Relaxed structures: TaNbW2

In TaNbW2, every Nb atom was replaced by Ti, Co or Mo. Each began in the structure of TaNbW2, and the atoms and the lattice relaxed within its symmetry.

TaNbW2 (F-43m), relaxed in rev-vdW-DF2 (CP2K):
{"group": "F-43m", "cell": {"a": 6.444}, "sites": [["Nb", "4c", 0.25, 0.25, 0.25], ["Ta", "4a", 0, 0, 0], ["W", "4b", 0, 0, 0.5], ["W", "4d", 0.25, 0.25, 0.75]]}

TaMoW2 (F-43m), relaxed in rev-vdW-DF2 (CP2K):
{"group": "F-43m", "cell": {"a": 6.379}, "sites": [["Mo", "4c", 0.25, 0.25, 0.25], ["Ta", "4a", 0, 0, 0], ["W", "4b", 0, 0, 0.5], ["W", "4d", 0.25, 0.25, 0.75]]}

TaMoW2 (F-43m), held on the lattice of TaNbW2, relaxed in PBEsol (VASP):
{"group": "F-43m", "cell": {"a": 6.411}, "sites": [["Mo", "4c", 0.25, 0.25, 0.25], ["Ta", "4a", 0, 0, 0], ["W", "4b", 0, 0, 0.5], ["W", "4d", 0.25, 0.25, 0.75]]}
